Relaxed structures: InGa6P3As4

One point defect at a time was put into InGa6P3As4: Ga vacancy (site 3 of 6); As vacancy (site 1 of 4). The perfect cell has 28 atoms. Its lattice was held, and the atoms relaxed.

InGa6P3As4 (P1), relaxed in r2SCAN:
28
Lattice="6.6082 1.9889 -0.004 -0.0001 7.9559 0.0005 -1.2091 3.9788 11.9088" pbc="T T T"
P 4.23 1.99 0.527
P 4.23 5.968 0.527
Ga 3.668 3.978 1.741
Ga 3.668 7.956 1.742
As 1.213 3.978 2.053
As 1.213 7.956 2.054
Ga 0.559 1.989 3.315
Ga 0.559 5.966 3.316
P 4.85 3.978 3.816
P 4.85 7.956 3.816
Ga 4.272 5.967 5.031
Ga 4.272 9.945 5.031
As 1.86 5.967 5.364
As 1.86 9.945 5.364
In 1.147 3.978 6.843
In 1.147 7.956 6.843
P 5.246 5.967 7.202
P 5.246 9.945 7.202
Ga 4.778 7.956 8.448
Ga 4.778 11.934 8.448
As 2.432 7.958 9.114
As 2.432 11.936 9.114
Ga 1.829 5.968 10.39
Ga 1.829 9.946 10.391
As -0.622 5.967 10.598
As -0.622 9.945 10.598
Ga 5.333 5.967 11.869
Ga 5.333 9.945 11.869

InGa6P3As4 (P1), relaxed in PBEsol:
28
Lattice="6.594 1.985 0.0004 -0.0003 7.9413 0.0003 -1.1984 3.9712 11.8718" pbc="T T T"
P 4.222 1.986 0.534
P 4.221 5.957 0.534
Ga 3.662 3.971 1.741
Ga 3.662 7.942 1.741
As 1.211 3.97 2.045
As 1.211 7.941 2.045
Ga 0.557 1.984 3.305
Ga 0.557 5.955 3.305
P 4.84 3.971 3.809
P 4.84 7.942 3.809
Ga 4.269 5.956 5.017
Ga 4.269 9.927 5.017
As 1.859 5.956 5.351
As 1.859 9.927 5.351
In 1.149 3.97 6.826
In 1.149 7.941 6.826
P 5.241 5.956 7.18
P 5.241 9.927 7.18
Ga 4.776 7.941 8.418
Ga 4.776 11.912 8.418
As 2.434 7.944 9.089
As 2.434 11.914 9.089
Ga 1.832 5.958 10.366
Ga 1.832 9.929 10.366
As -0.614 5.956 10.561
As -0.615 9.926 10.561
Ga 5.326 5.955 11.833
Ga 5.326 9.926 11.833

InGa6P3As4 (P1), relaxed in r2SCAN+D3(BJ):
28
Lattice="6.5766 1.9803 -0.0011 -0.0008 7.924 0.0005 -1.1984 3.9629 11.841" pbc="T T T"
P 4.21 1.981 0.529
P 4.21 5.943 0.53
Ga 3.651 3.962 1.735
Ga 3.651 7.924 1.735
As 1.208 3.962 2.04
As 1.208 7.924 2.04
Ga 0.558 1.981 3.294
Ga 0.557 5.943 3.294
P 4.829 3.962 3.797
P 4.828 7.924 3.798
Ga 4.255 5.943 5.003
Ga 4.255 9.905 5.003
As 1.853 5.943 5.333
As 1.853 9.905 5.333
In 1.145 3.962 6.807
In 1.144 7.924 6.807
P 5.222 5.943 7.163
P 5.221 9.905 7.164
Ga 4.759 7.924 8.4
Ga 4.758 11.886 8.401
As 2.424 7.925 9.066
As 2.424 11.887 9.067
Ga 1.823 5.944 10.336
Ga 1.823 9.906 10.336
As -0.615 5.944 10.536
As -0.616 9.906 10.536
Ga 5.312 5.943 11.802
Ga 5.311 9.905 11.802

A neutral Ga vacancy (site 3 of 6) in InGa6P3As4 (P1), 28-atom cell, relaxed in r2SCAN:
27
Lattice="6.6082 1.9889 -0.004 -0.0001 7.9559 0.0005 -1.2091 3.9788 11.9088" pbc="T T T"
P 4.269 2.038 0.348
P 4.251 5.978 0.504
Ga 3.723 8.031 1.635
Ga 3.691 3.952 1.661
As 1.232 3.974 2.031
As 1.255 7.978 2.025
Ga 0.57 1.989 3.329
Ga 0.571 5.98 3.295
P 4.846 3.968 3.786
P 4.852 7.975 3.774
Ga 4.264 5.97 5.005
Ga 4.273 9.943 5.034
As 1.843 5.961 5.377
As 1.846 9.913 5.421
In 1.144 3.977 6.942
In 1.135 7.913 6.983
P 5.213 5.966 7.201
P 5.188 9.919 7.238
Ga 4.687 7.921 8.517
Ga 4.701 11.939 8.474
As 2.373 12.027 9.245
As 2.328 7.759 9.337
Ga 1.826 9.928 10.37
As -0.445 6.007 10.478
As -0.619 9.966 10.598
Ga 5.386 6.059 11.805
Ga 5.357 9.91 11.814

A neutral Ga vacancy (site 3 of 6) in InGa6P3As4 (P1), 28-atom cell, relaxed in PBEsol:
27
Lattice="6.594 1.985 0.0004 -0.0003 7.9413 0.0003 -1.1984 3.9712 11.8718" pbc="T T T"
P 4.228 2.055 0.281
P 4.244 5.973 0.484
Ga 3.691 3.949 1.643
Ga 3.716 8.031 1.598
As 1.235 3.967 2.021
As 1.251 7.969 2.005
Ga 0.564 1.986 3.328
Ga 0.564 5.974 3.283
P 4.833 7.967 3.746
P 4.828 3.958 3.773
Ga 4.263 5.964 4.985
Ga 4.268 9.92 5.024
As 1.841 5.953 5.367
As 1.84 9.876 5.426
In 1.155 3.966 6.964
In 1.133 7.883 7.028
P 5.211 5.956 7.178
P 5.168 9.892 7.235
Ga 4.672 11.919 8.449
Ga 4.679 7.893 8.519
As 2.36 4.166 9.277
As 2.329 7.627 9.389
Ga 1.855 9.901 10.286
As -0.363 6 10.432
As -0.595 9.951 10.548
Ga 5.37 6.061 11.753
Ga 5.355 9.884 11.766

A neutral Ga vacancy (site 3 of 6) in InGa6P3As4 (P1), 28-atom cell, relaxed in r2SCAN+D3(BJ):
27
Lattice="6.5766 1.9803 -0.0011 -0.0008 7.924 0.0005 -1.1984 3.9629 11.841" pbc="T T T"
P 4.243 2.042 0.315
P 4.233 5.957 0.498
Ga 3.674 3.94 1.646
Ga 3.703 8.007 1.61
As 1.228 3.957 2.022
As 1.249 7.95 2.011
Ga 0.569 1.98 3.318
Ga 0.568 5.958 3.273
P 4.825 7.948 3.745
P 4.821 3.949 3.764
Ga 4.243 5.949 4.971
Ga 4.252 9.902 5.009
As 1.833 5.937 5.349
As 1.836 9.865 5.407
In 1.143 3.962 6.914
In 1.131 7.87 6.967
P 5.188 5.941 7.158
P 5.158 9.875 7.208
Ga 4.674 11.893 8.428
Ga 4.666 7.881 8.48
As 2.36 4.077 9.212
As 2.32 7.691 9.322
Ga 1.828 9.885 10.3
As -0.411 5.987 10.411
As -0.607 9.927 10.533
Ga 5.371 6.041 11.731
Ga 5.34 9.868 11.746

A neutral As vacancy (site 1 of 4) in InGa6P3As4 (P1), 28-atom cell, relaxed in r2SCAN:
27
Lattice="6.6082 1.9889 -0.004 -0.0001 7.9559 0.0005 -1.2091 3.9788 11.9088" pbc="T T T"
Ga 6.461 6.414 0.177
P 4.417 2.049 0.439
P 4.205 5.997 0.526
Ga 3.76 3.939 1.72
Ga 3.72 8.083 1.725
As 1.217 8.06 1.835
As 1.275 3.979 2.064
Ga 0.592 6.07 3.223
Ga 0.563 1.954 3.297
P 4.89 7.947 3.807
P 4.862 3.933 3.855
Ga 4.286 5.952 5.027
Ga 4.28 9.868 5.109
As 1.859 5.976 5.316
As 1.845 9.888 5.377
In 1.14 3.962 6.818
In 1.102 7.902 6.889
P 5.234 5.874 7.224
P 5.193 9.74 7.349
Ga 4.754 11.818 8.429
Ga 4.674 7.684 8.714
As 2.404 11.915 9.116
As 2.258 7.745 9.242
Ga 1.849 9.88 10.326
As -0.591 10.069 10.54
Ga 1.553 5.773 10.629
Ga -0.989 4.501 11.356

A neutral As vacancy (site 1 of 4) in InGa6P3As4 (P1), 28-atom cell, relaxed in PBEsol:
27
Lattice="6.594 1.985 0.0004 -0.0003 7.9413 0.0003 -1.1984 3.9712 11.8718" pbc="T T T"
Ga 6.453 6.387 0.172
P 4.423 2.048 0.432
P 4.194 5.984 0.53
Ga 3.762 3.928 1.721
Ga 3.72 8.07 1.714
As 1.211 8.047 1.797
As 1.283 3.962 2.06
Ga 0.591 6.062 3.194
Ga 0.564 1.94 3.286
P 4.884 7.931 3.795
P 4.856 3.921 3.856
Ga 4.285 5.943 5.015
Ga 4.282 9.845 5.103
As 1.856 5.967 5.293
As 1.847 9.864 5.366
In 1.144 3.956 6.798
In 1.106 7.883 6.877
P 5.231 5.866 7.208
P 5.187 9.71 7.342
Ga 4.752 11.796 8.405
Ga 4.673 7.665 8.706
As 2.402 11.914 9.097
As 2.254 7.722 9.228
Ga 1.855 9.867 10.292
As -0.583 10.066 10.508
Ga 1.519 5.766 10.624
Ga -1.005 4.513 11.3

A neutral As vacancy (site 1 of 4) in InGa6P3As4 (P1), 28-atom cell, relaxed in r2SCAN+D3(BJ):
27
Lattice="6.5766 1.9803 -0.0011 -0.0008 7.924 0.0005 -1.1984 3.9629 11.841" pbc="T T T"
Ga 6.433 6.379 0.168
P 4.404 2.043 0.432
P 4.186 5.968 0.526
Ga 3.746 3.919 1.715
Ga 3.707 8.051 1.711
As 1.212 8.031 1.811
As 1.272 3.957 2.046
Ga 0.591 6.047 3.192
Ga 0.562 1.944 3.277
P 4.841 3.913 3.842
P 4.87 7.915 3.786
Ga 4.27 5.93 5.001
Ga 4.264 9.823 5.09
As 1.851 5.953 5.278
As 1.838 9.847 5.348
In 1.135 3.949 6.779
In 1.096 7.867 6.852
P 5.208 5.856 7.191
P 5.166 9.691 7.325
Ga 4.734 11.771 8.383
Ga 4.662 7.647 8.7
As 2.393 11.871 9.069
As 2.245 7.711 9.194
Ga 1.841 9.84 10.268
As -0.586 10.038 10.48
Ga 1.537 5.753 10.575
Ga -0.978 4.502 11.273
